Trigonal SnGe2C from first principles

The starting structure is that of Ge (P6_3/mmc), with 1/4 of the Ge replaced by Sn and 1/4 of the Ge replaced by C in one ordered arrangement.

The geometry is from rev-vdW-DF2 (Quantum ESPRESSO, 60 Ry cutoff) under symmetry constraints. Values from r2SCAN+rVV10 (VASP) and LDA (GPAW) follow a separate relaxation.

Computing times, on virtual CPUs of a shared server
Method | k-points | One run
rev-vdW-DF2 (Quantum ESPRESSO) | 14×14×5 | 2.4 min on 4 CPUs
LDA (GPAW) | 14×14×5 | not given
r2SCAN+rVV10 (VASP) | 14×14×5 | not given
One run is the wall time to compute the 4-atom cell from scratch, at fixed geometry with those k-points, plus any analysis of its bands, orbitals and charges, which differs between methods.

A machine-learned potential finds that this structure, once disturbed, distorts and gains at least 65 meV per atom. The density of states is a broadened average over interpolated bands, and can be 20% or more from the value at the Fermi level itself. The formation energy's elemental references include diamond-cubic C. The Fermi velocity is from interpolated bands, which at times puts it 10 to 20% too low.

The crystal is trigonal (P3m1). Its primitive cell in JSON:
{"lattice_angstrom": [[3.1934, 0.0, 0.0], [-1.5967, 2.7655, 0.0], [0.0, 0.0, 8.6717]], "species": ["C", "Ge", "Ge", "Sn"], "fractional": [[0.3333, 0.6667, 0.5478], [0.6667, 0.3333, 0.1744], [0.6667, 0.3333, 0.4708], [0.3333, 0.6667, 0.8069]]}

Method | Formation energy (eV/atom) | Volume per atom (Å³) | Density of states at E_F (states/eV per atom) | Mean Fermi velocity (10⁵ m/s)
rev-vdW-DF2 | 0.471 | 19.15 | 0.44 | 6.4
r2SCAN+rVV10 | n/a | 19.07 | 0.36 | 7.5
LDA | 0.501 | 17.72 | 0.42 | 7.6

It has no band gap in rev-vdW-DF2, and the states at the Fermi level are mainly Ge p and Sn p.

At 0 K, local-orbital LDA in the program CP2K finds it unstable against strain. In rev-vdW-DF2 it is unstable against its elements.